Relaxed structures: Sn4GeTe5

One point defect at a time was put into Sn4GeTe5: Sn-on-Te antisite (site 1 of 3); Sn-on-Te antisite (site 2 of 3); Li interstitial. The perfect cell has 30 atoms. Its lattice was held, and the atoms relaxed.

Sn4GeTe5 (C2/m), relaxed in r2SCAN:
{"group": "C2/m", "cell": {"a": 7.699, "b": 4.445, "c": 18.373, "beta": 98.03}, "sites": [["Ge", "2a", 0, 0, 0], ["Sn", "4i", 0.1025, 0.5, 0.8079], ["Sn", "4i", 0.2009, 0, 0.6026], ["Te", "2d", 0, 0.5, 0.5], ["Te", "4i", 0.0983, 0, 0.2949], ["Te", "4i", 0.1967, 0.5, 0.0898]]}

Sn4GeTe5 (C2/m), relaxed in PBEsol:
{"group": "C2/m", "cell": {"a": 7.599, "b": 4.387, "c": 18.146, "beta": 98.02}, "sites": [["Ge", "2a", 0, 0, 0], ["Sn", "4i", 0.1029, 0.5, 0.8083], ["Sn", "4i", 0.2011, 0, 0.6028], ["Te", "2d", 0, 0.5, 0.5], ["Te", "4i", 0.0982, 0, 0.2945], ["Te", "4i", 0.1963, 0.5, 0.089]]}

A neutral Sn-on-Te antisite (site 1 of 3) in Sn4GeTe5 (C2/m), 30-atom cell, relaxed in r2SCAN:
{"group": "C2/m", "cell": {"a": 7.699, "b": 13.335, "c": 18.373, "beta": 98.03}, "sites": [["Ge", "2b", 0, 0.5, 0], ["Ge", "4g", 0, 0.1725, 0], ["Sn", "2c", 0, 0, 0.5], ["Sn", "4i", 0.0961, 0, 0.8014], ["Sn", "4i", 0.2141, 0.5, 0.5976], ["Sn", "8j", 0.1038, 0.3352, 0.8065], ["Sn", "8j", 0.1917, 0.1586, 0.5969], ["Te", "4h", 0, 0.3336, 0.5], ["Te", "4i", 0.0996, 0.5, 0.2955], ["Te", "4i", 0.1996, 0, 0.0909], ["Te", "8j", 0.0971, 0.1658, 0.2959], ["Te", "8j", 0.1953, 0.332, 0.0906]]}

A neutral Sn-on-Te antisite (site 1 of 3) in Sn4GeTe5 (C2/m), 30-atom cell, relaxed in PBEsol:
{"group": "C2/m", "cell": {"a": 7.599, "b": 13.162, "c": 18.146, "beta": 98.02}, "sites": [["Ge", "2b", 0, 0.5, 0], ["Ge", "4g", 0, 0.1675, 0], ["Sn", "2c", 0, 0, 0.5], ["Sn", "4i", 0.0994, 0, 0.8038], ["Sn", "4i", 0.2116, 0.5, 0.5976], ["Sn", "8j", 0.1027, 0.3336, 0.8063], ["Sn", "8j", 0.1933, 0.1596, 0.5979], ["Te", "4h", 0, 0.3335, 0.5], ["Te", "4i", 0.097, 0.5, 0.2952], ["Te", "4i", 0.1968, 0, 0.0894], ["Te", "8j", 0.098, 0.1674, 0.2957], ["Te", "8j", 0.1961, 0.333, 0.0901]]}

A neutral Sn-on-Te antisite (site 2 of 3) in Sn4GeTe5 (C2/m), 30-atom cell, relaxed in r2SCAN (doubtful: the cells may differ in a second way, such as a distortion that only some of them made, so their differences needn't come from the stated change):
30
Lattice="-6.6676 -3.8496 0 6.6676 -3.8496 0 2.2225 1.2832 18.1934" pbc="T T T"
Ge 2.076 -3.985 0.043
Ge -2.413 -3.909 0.043
Ge -0.133 -0.077 0.115
Te -4.391 -2.535 1.645
Te 0.072 -2.52 1.659
Te 4.521 -2.527 1.659
Sn -0.11 -5.287 3.616
Sn -2.205 -1.273 3.617
Sn 2.034 -1.301 3.616
Te -2.155 -3.811 5.368
Te 2.29 -3.81 5.368
Sn 0.018 0.01 5.377
Sn 4.505 -2.668 7.136
Sn -0.058 -2.464 7.136
Sn -4.602 -2.657 7.184
Te 0.088 -5.096 9.085
Te -2.142 -1.237 9.068
Te 2.298 -1.225 9.085
Sn -2.257 -3.865 10.944
Sn 2.192 -3.871 10.944
Sn -0.003 -0.002 10.869
Te -4.352 -2.513 12.795
Te 0.099 -2.524 12.792
Te 4.532 -2.502 12.792
Sn -0.061 -5.156 14.687
Sn -2.265 -1.308 14.708
Sn 2.171 -1.325 14.687
Te -2.138 -3.793 16.518
Te 2.314 -3.805 16.518
Te 0.076 0.044 16.539

A neutral Sn-on-Te antisite (site 2 of 3) in Sn4GeTe5 (C2/m), 30-atom cell, relaxed in PBEsol:
30
Lattice="-6.5812 -3.7996 0 6.5812 -3.7996 0 2.1937 1.2665 17.9679" pbc="T T T"
Ge -2.197 -3.796 0.024
Ge 2.195 -3.804 0.024
Ge -0.023 -0.013 0.092
Te -4.378 -2.528 1.617
Te 0.006 -2.529 1.627
Te 4.394 -2.53 1.627
Sn 0.003 -5.175 3.535
Sn -2.115 -1.221 3.533
Sn 2.101 -1.21 3.535
Te -2.192 -3.797 5.302
Te 2.197 -3.799 5.302
Sn 0.004 0.002 5.304
Sn 4.475 -2.593 7.049
Sn -0.008 -2.427 7.049
Sn -4.47 -2.581 7.055
Te -0.007 -5.059 8.969
Te -2.198 -1.269 8.977
Te 2.197 -1.276 8.969
Sn 0.009 0.005 10.747
Sn -2.2 -3.798 10.799
Sn 2.192 -3.806 10.799
Te -4.386 -2.532 12.666
Te 0.001 -2.537 12.662
Te 4.385 -2.53 12.662
Sn -0.001 -5.061 14.518
Sn -2.196 -1.268 14.515
Sn 2.197 -1.27 14.518
Te -2.182 -3.801 16.364
Te 2.198 -3.789 16.364
Te -0.001 -0.001 16.363

A neutral Li interstitial in Sn4GeTe5 (C2/m), 30-atom cell, relaxed in r2SCAN:
31
Lattice="-6.6676 -3.8496 0 6.6676 -3.8496 0 2.2225 1.2832 18.1934" pbc="T T T"
Ge 2.343 -3.921 0.077
Ge -2.224 -3.71 0.077
Ge -0.115 -0.066 0.085
Te -4.427 -2.556 1.659
Te -0.018 -2.559 1.661
Te 4.443 -2.586 1.661
Sn -0.004 -5.125 3.506
Sn -2.23 -1.287 3.479
Sn 2.227 -1.29 3.506
Te -2.22 -3.863 5.344
Te 2.213 -3.84 5.344
Te 0.005 0.003 5.345
Sn -4.457 -2.573 7.171
Sn -0.004 -2.551 7.168
Sn 4.457 -2.578 7.168
Te 0.002 -5.134 9.04
Te -2.226 -1.285 9.049
Te 2.223 -1.281 9.04
Sn 0.003 0.002 10.675
Sn 2.221 -3.852 10.959
Sn -2.226 -3.849 10.959
Te -0.002 -2.6 12.794
Te 4.415 -2.551 12.794
Te -4.41 -2.546 12.8
Li 0.005 0.003 13.802
Sn -0.003 -4.868 14.788
Sn -2.438 -1.408 14.796
Sn 2.45 -1.419 14.788
Te -2.227 -3.851 16.599
Te 2.219 -3.853 16.599
Te 0.006 0.003 16.643

A neutral Li interstitial in Sn4GeTe5 (C2/m), 30-atom cell, relaxed in PBEsol:
31
Lattice="-6.5812 -3.7996 0 6.5812 -3.7996 0 2.1937 1.2665 17.9679" pbc="T T T"
Ge 2.26 -3.838 0.066
Ge -2.194 -3.723 0.066
Ge -0.066 -0.038 0.07
Te -4.388 -2.533 1.62
Te 0.002 -2.537 1.621
Te 4.385 -2.53 1.621
Sn -2.2 -1.27 3.444
Sn -0.003 -5.064 3.464
Sn 2.194 -1.27 3.464
Te -2.191 -3.802 5.278
Te 2.193 -3.796 5.278
Te -0.001 -0.001 5.27
Sn -4.399 -2.54 7.09
Sn -0.003 -2.52 7.092
Sn 4.397 -2.542 7.092
Te 0.002 -5.054 8.932
Te -2.206 -1.274 8.938
Te 2.206 -1.271 8.932
Sn 0.001 0.001 10.603
Sn -2.196 -3.801 10.798
Sn 2.191 -3.8 10.798
Te -4.366 -2.52 12.638
Te -0.001 -2.55 12.633
Te 4.372 -2.526 12.633
Li 0.008 0.004 13.629
Sn -0.003 -4.845 14.598
Sn -2.371 -1.369 14.602
Sn 2.383 -1.38 14.598
Te -2.2 -3.8 16.437
Te 2.19 -3.805 16.437
Te 0.003 0.002 16.418
